Relaxed structures: Cr2Rh

In Cr2Rh, one Rh atom in 8 was replaced by Co or Au. All runs used one cell of 24 atoms, in which the atoms and the lattice relaxed.

Cr2Rh (Fd-3m), relaxed in r2SCAN-L (VASP):
{"group": "Fd-3m", "origin": 2, "cell": {"a": 6.639}, "sites": [["Cr", "16c", 0, 0, 0], ["Rh", "8b", 0.125, 0.125, 0.625]]}

Cr2Rh (Fd-3m), relaxed in revTPSS (VASP):
{"group": "Fd-3m", "origin": 2, "cell": {"a": 6.59}, "sites": [["Cr", "16c", 0, 0, 0], ["Rh", "8b", 0.125, 0.125, 0.625]]}

Cr2Rh (Fd-3m), relaxed in HSE12 (our DFT code):
{"group": "Fd-3m", "origin": 2, "cell": {"a": 6.577}, "sites": [["Cr", "16c", 0, 0, 0], ["Rh", "8b", 0.125, 0.125, 0.625]]}

Co substituting for Rh in Cr2Rh (Fd-3m), 1 in 8, relaxed in r2SCAN (our DFT code):
{"group": "P-43m", "cell": {"a": 6.608}, "sites": [["Co", "1a", 0, 0, 0], ["Cr", "4e", 0.3739, 0.3739, 0.3739], ["Cr", "12i", 0.1254, 0.1254, 0.3718], ["Rh", "3c", 0, 0.5, 0.5], ["Rh", "4e", 0.2476, 0.2476, 0.7524]]}

Co substituting for Rh in Cr2Rh (Fd-3m), 1 in 8, relaxed in PBEsol (our DFT code):
{"group": "P-43m", "cell": {"a": 6.577}, "sites": [["Co", "1a", 0, 0, 0], ["Cr", "4e", 0.3744, 0.3744, 0.3744], ["Cr", "12i", 0.1248, 0.1248, 0.3722], ["Rh", "3c", 0, 0.5, 0.5], ["Rh", "4e", 0.2478, 0.2478, 0.7522]]}

Co substituting for Rh in Cr2Rh (Fd-3m), 1 in 8, relaxed in r2SCAN-L (VASP):
{"group": "P-43m", "cell": {"a": 6.619}, "sites": [["Co", "1a", 0, 0, 0], ["Cr", "4e", 0.3741, 0.3741, 0.3741], ["Cr", "12i", 0.1251, 0.1251, 0.3718], ["Rh", "3c", 0, 0.5, 0.5], ["Rh", "4e", 0.2477, 0.2477, 0.7523]]}

Co substituting for Rh in Cr2Rh (Fd-3m), 1 in 8, relaxed in revTPSS (VASP):
{"group": "P-43m", "cell": {"a": 6.57}, "sites": [["Co", "1a", 0, 0, 0], ["Cr", "4e", 0.3742, 0.3742, 0.3742], ["Cr", "12i", 0.125, 0.125, 0.372], ["Rh", "3c", 0, 0.5, 0.5], ["Rh", "4e", 0.2479, 0.2479, 0.7521]]}

Co substituting for Rh in Cr2Rh (Fd-3m), 1 in 8, relaxed in HSE06 (our DFT code) (doubtful: the cells may differ in a second way, such as a distortion that only some of them made, so their differences needn't come from the stated change):
{"group": "P-43m", "cell": {"a": 6.578}, "sites": [["Co", "1a", 0, 0, 0], ["Cr", "4e", 0.3694, 0.3694, 0.3694], ["Cr", "12i", 0.1294, 0.1294, 0.3681], ["Rh", "3c", 0, 0.5, 0.5], ["Rh", "4e", 0.2471, 0.2471, 0.7529]]}

Au substituting for Rh in Cr2Rh (Fd-3m), 1 in 8, relaxed in r2SCAN (our DFT code):
{"group": "P-43m", "cell": {"a": 6.65}, "sites": [["Au", "1a", 0, 0, 0], ["Cr", "4e", 0.3744, 0.3744, 0.3744], ["Cr", "12i", 0.1273, 0.1273, 0.3763], ["Rh", "3c", 0, 0.5, 0.5], ["Rh", "4e", 0.2521, 0.2521, 0.7479]]}

Au substituting for Rh in Cr2Rh (Fd-3m), 1 in 8, relaxed in PBEsol (our DFT code):
{"group": "P-43m", "cell": {"a": 6.619}, "sites": [["Au", "1a", 0, 0, 0], ["Cr", "4e", 0.3746, 0.3746, 0.3746], ["Cr", "12i", 0.1272, 0.1272, 0.3763], ["Rh", "3c", 0, 0.5, 0.5], ["Rh", "4e", 0.2522, 0.2522, 0.7478]]}

Au substituting for Rh in Cr2Rh (Fd-3m), 1 in 8, relaxed in r2SCAN-L (VASP):
{"group": "P-43m", "cell": {"a": 6.663}, "sites": [["Au", "1a", 0, 0, 0], ["Cr", "4e", 0.3747, 0.3747, 0.3747], ["Cr", "12i", 0.1271, 0.1271, 0.3766], ["Rh", "3c", 0, 0.5, 0.5], ["Rh", "4e", 0.2521, 0.2521, 0.7479]]}

Au substituting for Rh in Cr2Rh (Fd-3m), 1 in 8, relaxed in revTPSS (VASP):
{"group": "P-43m", "cell": {"a": 6.612}, "sites": [["Au", "1a", 0, 0, 0], ["Cr", "4e", 0.3747, 0.3747, 0.3747], ["Cr", "12i", 0.127, 0.127, 0.3765], ["Rh", "3c", 0, 0.5, 0.5], ["Rh", "4e", 0.2522, 0.2522, 0.7478]]}
